Relaxed structures: ZrTe3

In ZrTe3, one Zr atom in 8 was replaced by Ti or Hf. All runs used one cell of 32 atoms, in which the atoms and the lattice relaxed.

ZrTe3 (P21/m), relaxed in vdW-DF2 (VASP):
{"group": "P2_1/m", "cell": {"a": 6.231, "b": 4.101, "c": 10.701, "beta": 95.62}, "sites": [["Te", "2e", 0.0378, 0.75, 0.825], ["Te", "2e", 0.2591, 0.25, 0.5497], ["Te", "2e", 0.4261, 0.25, 0.1721], ["Zr", "2e", 0.223, 0.75, 0.3365]]}

Ti substituting for Zr in ZrTe3 (P21/m), 1 in 8, relaxed in r2SCAN+D3(BJ) (our DFT code):
32
Lattice="-5.8947 7.8001 -0.0095 -5.8947 -7.8001 -0.0095 4.5158 0 10.1037" pbc="T T T"
Te -3.706 0.955 1.62
Te -3.706 4.895 1.62
Te -3.72 -2.998 1.696
Te -9.614 1.048 1.687
Te -6.533 0.952 1.672
Te -6.533 4.898 1.672
Te -6.519 -3.002 1.756
Te -0.624 1.052 1.765
Zr -5.108 2.925 3.319
Ti -5.101 -4.875 3.356
Zr -5.105 -0.993 3.351
Zr -5.105 6.843 3.351
Te -2.18 -4.875 4.493
Te -8.062 -0.973 4.487
Te -2.167 -0.977 4.496
Te -2.163 2.925 4.494
Te -5.103 -2.989 5.538
Te 0.792 1.039 5.548
Te -5.104 0.982 5.566
Te -5.104 4.868 5.566
Zr -2.166 -6.819 6.748
Zr -2.166 -2.931 6.748
Zr -2.167 0.978 6.746
Zr -2.167 4.872 6.746
Te -3.586 -4.875 8.447
Te -0.725 -4.875 8.404
Te -6.61 -0.979 8.374
Te -3.597 -0.98 8.429
Te -0.715 -0.971 8.384
Te 2.298 -0.97 8.438
Te -3.585 2.925 8.444
Te -0.725 2.925 8.392

Ti substituting for Zr in ZrTe3 (P21/m), 1 in 8, relaxed in rVV10 (our DFT code):
32
Lattice="-6.0111 7.8789 -0.02 -6.0111 -7.8789 -0.02 4.6229 0 10.2212" pbc="T T T"
Te -3.753 0.966 1.623
Te -3.753 4.943 1.623
Te -6.642 -3.028 1.743
Te -3.768 -3.025 1.692
Te -6.658 0.963 1.668
Te -9.779 1.055 1.672
Te -6.658 4.946 1.668
Te -0.631 1.059 1.763
Zr -5.197 2.955 3.333
Ti -5.191 -4.924 3.363
Zr -5.195 -1.002 3.361
Zr -5.195 6.912 3.361
Te -2.211 -4.924 4.54
Te -8.213 -0.983 4.523
Te -2.202 -0.986 4.543
Te -2.202 2.955 4.541
Te -5.197 -3.016 5.589
Te -5.197 0.988 5.619
Te 0.814 1.046 5.61
Te -5.197 4.921 5.619
Zr -2.204 -6.889 6.826
Zr -2.204 -2.96 6.826
Zr -2.204 0.988 6.824
Zr -2.204 4.921 6.824
Te -3.652 -4.924 8.548
Te -0.735 -4.924 8.506
Te -6.738 -0.989 8.469
Te -3.66 -0.989 8.534
Te -0.727 -0.981 8.489
Te -3.652 2.955 8.546
Te -0.735 2.955 8.496
Te 2.351 -0.98 8.554

Ti substituting for Zr in ZrTe3 (P21/m), 1 in 8, relaxed in vdW-DF2 (VASP):
32
Lattice="-6.2309 8.1566 -0.1002 -6.2309 -8.1566 -0.1002 4.9278 0 10.7184" pbc="T T T"
Te -6.702 0.991 1.735
Te -3.853 0.996 1.726
Te -10.093 1.093 1.711
Te -6.702 5.126 1.735
Te -3.853 5.121 1.726
Te -6.691 -3.139 1.83
Te -3.862 -3.132 1.811
Te -0.461 1.1 1.931
Ti -5.278 -5.098 3.519
Zr -5.287 -1.039 3.516
Zr -5.292 3.059 3.484
Zr -5.287 7.156 3.516
Te -8.435 -1.019 4.647
Te -2.189 -5.098 4.746
Te -2.204 -1.02 4.747
Te -2.23 3.059 4.747
Te -5.323 -3.126 5.72
Te -5.326 1.022 5.748
Te -5.326 5.095 5.748
Te 0.908 1.087 5.82
Zr -2.24 -7.134 7.037
Zr -2.24 -3.062 7.037
Zr -2.245 1.021 7.035
Zr -2.245 5.096 7.035
Te -7.008 -1.022 8.648
Te -3.725 -5.098 8.745
Te -3.744 -1.023 8.73
Te -0.778 -1.017 8.749
Te -3.728 3.059 8.75
Te -0.794 -5.098 8.772
Te 2.487 -1.016 8.831
Te -0.797 3.059 8.759

Ti substituting for Zr in ZrTe3 (P21/m), 1 in 8, relaxed in HSE06+D3(BJ) (our DFT code):
32
Lattice="-5.7704 7.5992 0.0129 -5.7704 -7.5992 0.0129 4.3829 0 9.6945" pbc="T T T"
Te -3.656 -2.921 1.543
Te -3.64 0.933 1.476
Te -3.64 4.767 1.476
Te -6.438 -2.924 1.632
Te -6.454 0.93 1.561
Te -9.426 1.021 1.555
Te -0.667 1.025 1.619
Te -6.454 4.77 1.561
Ti -5.021 -4.75 3.199
Zr -5.021 -0.966 3.199
Zr -5.024 2.85 3.173
Zr -5.021 6.666 3.199
Te -2.168 -4.75 4.28
Te -2.141 -0.951 4.287
Te -7.911 -0.948 4.3
Te -2.122 2.85 4.282
Te -5.013 -2.913 5.379
Te -5.014 0.955 5.412
Te 0.757 1.013 5.367
Te -5.014 4.744 5.412
Zr -2.135 -6.643 6.532
Zr -2.135 -2.856 6.532
Zr -2.132 0.954 6.53
Zr -2.132 4.746 6.53
Te -0.682 -0.947 8.14
Te -0.691 2.85 8.148
Te -3.537 -4.75 8.234
Te -0.692 -4.75 8.157
Te -6.453 -0.953 8.153
Te -3.543 -0.955 8.22
Te 2.227 -0.945 8.207
Te -3.535 2.85 8.228

Hf substituting for Zr in ZrTe3 (P21/m), 1 in 8, relaxed in r2SCAN+D3(BJ) (our DFT code):
32
Lattice="-5.8986 7.8357 -0.0073 -5.8986 -7.8357 -0.0073 4.5149 0 10.1189" pbc="T T T"
Te -3.7 0.976 1.645
Te -3.7 4.9 1.645
Te -6.55 -2.955 1.713
Te -3.702 -2.955 1.661
Te -9.6 0.996 1.654
Te -6.551 0.976 1.697
Te -0.651 0.996 1.72
Te -6.551 4.9 1.697
Zr -5.113 -0.979 3.345
Zr -5.113 2.938 3.34
Zr -5.113 6.856 3.345
Hf -5.112 -4.897 3.355
Te -2.178 -4.897 4.513
Te -8.071 -0.979 4.505
Te -2.172 -0.98 4.512
Te -2.168 2.938 4.514
Te -5.11 -2.951 5.579
Te -5.11 0.98 5.586
Te 0.789 0.992 5.586
Te -5.11 4.896 5.586
Zr -2.169 -6.856 6.759
Zr -2.169 -2.939 6.759
Zr -2.169 0.98 6.759
Zr -2.169 4.897 6.759
Te -0.731 -4.897 8.404
Te -6.627 -0.979 8.396
Te -0.729 -0.98 8.403
Te -0.73 2.938 8.405
Te -3.582 -4.897 8.457
Te -3.586 -0.98 8.453
Te 2.313 -0.979 8.46
Te -3.582 2.938 8.456

Hf substituting for Zr in ZrTe3 (P21/m), 1 in 8, relaxed in rVV10 (our DFT code):
32
Lattice="-6.0145 7.9149 -0.0242 -6.0145 -7.9149 -0.0242 4.6324 0 10.2444" pbc="T T T"
Te -9.761 1.003 1.631
Te -3.745 0.987 1.64
Te -3.745 4.949 1.64
Te -6.659 -2.982 1.697
Te -3.746 -2.982 1.655
Te -6.66 0.987 1.683
Te -0.645 1.003 1.721
Te -6.66 4.949 1.683
Hf -5.194 -4.947 3.366
Zr -5.194 -0.987 3.357
Zr -5.194 2.968 3.353
Zr -5.194 6.924 3.357
Te -8.214 -0.989 4.533
Te -2.203 -4.947 4.558
Te -2.2 -0.989 4.557
Te -2.198 2.968 4.559
Te -5.197 -2.978 5.627
Te -5.197 0.99 5.634
Te -5.197 4.946 5.634
Te 0.817 0.999 5.651
Zr -2.203 -6.925 6.838
Zr -2.203 -2.969 6.838
Zr -2.202 0.99 6.838
Zr -2.202 4.947 6.838
Te -0.736 -4.947 8.511
Te -6.75 -0.989 8.485
Te -0.735 -0.99 8.509
Te -0.736 2.968 8.51
Te -3.651 -4.947 8.554
Te -3.652 -0.99 8.551
Te 2.362 -0.989 8.575
Te -3.65 2.968 8.553

Hf substituting for Zr in ZrTe3 (P21/m), 1 in 8, relaxed in vdW-DF2 (VASP):
32
Lattice="-6.2302 8.1921 -0.1164 -6.2302 -8.1921 -0.1164 4.9551 0 10.7504" pbc="T T T"
Te -10.031 1.042 1.665
Te -6.7 1.02 1.738
Te -6.7 5.124 1.738
Te -6.7 -3.092 1.762
Te -3.801 -3.09 1.781
Te -3.801 1.02 1.759
Te -3.801 5.124 1.759
Te -0.47 1.044 1.878
Hf -5.27 -5.12 3.498
Zr -5.273 -1.022 3.486
Zr -5.274 3.072 3.479
Zr -5.273 7.166 3.486
Te -8.42 -1.024 4.641
Te -2.191 -5.12 4.758
Te -2.19 -1.024 4.757
Te -2.192 3.072 4.76
Te -5.315 -3.085 5.747
Te -5.315 1.024 5.755
Te -5.315 5.12 5.755
Te 0.915 1.037 5.863
Zr -2.232 -7.168 7.029
Zr -2.232 -3.072 7.029
Zr -2.232 1.024 7.029
Zr -2.232 5.12 7.029
Te -7.035 -1.023 8.657
Te -3.706 -1.024 8.749
Te -3.701 -5.12 8.754
Te -0.808 -5.12 8.774
Te -0.805 -1.025 8.773
Te -3.701 3.072 8.755
Te -0.807 3.072 8.773
Te 2.524 -1.024 8.865
